Trigonal Ni3WO6 from first principles

The starting structure is that of Mn2FeWO6 (R3), with Mn replaced by Ni, and Fe replaced by Ni.

Method
VASP relaxed the atoms and the lattice in PBE+U, with PBE PAW potentials (O, Ni_pv, W_sv), a 520 eV cutoff, Gaussian smearing of 0.05 eV, U = 6.2 eV on Ni d, U = 6.2 eV on W d and 5×5×5 k-points along the computed cell's own vectors. r2SCAN was run once at that geometry, with no U, from the same starting spins. The spins are collinear and spin–orbit coupling is left out, so no moment has an orbital part. An atom's moment is the part within a sphere round it, so the atoms' moments needn't add up to the cell's. In a test, such moments on V to Ni lay typically 0.2 to 0.4 μB from measured ordered moments. In a test, a search of spin orders like the one below ended with antiparallel spins for three in four known antiferromagnets, and with parallel ones for seven in eight ferromagnets.

Computing times, on virtual CPUs of a shared server
Method | k-points | Work | Runs | Total CPU time
PBE+U (VASP) | 5×5×5 | 1 cell of 10 atoms, relaxed | 6 | 24 min
r2SCAN (VASP) | 5×5×5 | 1 cell of 10 atoms, fixed geometry | 1 | 13 min
A total includes any relaxation, mostly from another method's geometry, and further runs for band edges, spin states, other properties or references, whose cells and meshes can differ.

The PBE+U formation energy is against the pure elements, each relaxed by the same method but with no U on Ni or W. It includes the fitted corrections of Wang et al. (2021) that the Materials Project uses: −0.687 eV for each O, −2.541 eV for each Ni and −4.438 eV for each W. In a test on known compounds, such values lay typically 0.05 eV per atom from measured enthalpies, and over 0.18 in one case of ten. It doesn't show whether the crystal is stable against other compounds.

Results
Net spin moment of the 10-atom cell: PBE+U gives 2.00 μB, r2SCAN gives 2.00 μB
Formation energy: PBE+U gives −1.626 eV/atom
Volume: PBE+U gives 10.70 Å³ per atom

In PBE+U the state given has antiparallel spins that don't cancel, and a gap at the computed k-points. Its spins started with sizes of 3 μB on Ni. The crystal was first relaxed from a start with parallel spins, and two other patterns of signs were then tried at that geometry. The lower lay 5 meV per atom of Ni below the first state, so it was relaxed in its turn and is the one given. The first had parallel spins, with a net moment of 6.00 μB for this cell. So small a difference leaves the true order open. The relaxation kept the symmetry of the atoms and their starting spins. Any distortions of under 0.02 Å were then averaged out.

Structure
The crystal is trigonal, R3 (No. 146, hexagonal axes), with a = 5.140 Å, c = 14.026 Å. These and the sites are of the conventional cell, and the computed one has 10 atoms.

Element | Site | Position | Spin moment in PBE+U (μB) | Spin moment in r2SCAN (μB)
O | 9b | 0.6583, 0.0323, 0.2336 | 0.03 | 0.05
O | 9b | 0.0268, 0.3344, 0.0617 | 0.01 | 0.02
Ni | 3a | 0, 0, 0.7937 | 1.77 | 1.63
Ni | 3a | 0, 0, 0.2946 | −1.76 | −1.62
Ni | 3a | 0, 0, 0.4974 | 1.79 | 1.66
W | 3a | 0, 0, 0.9921 | 0.08 | 0.08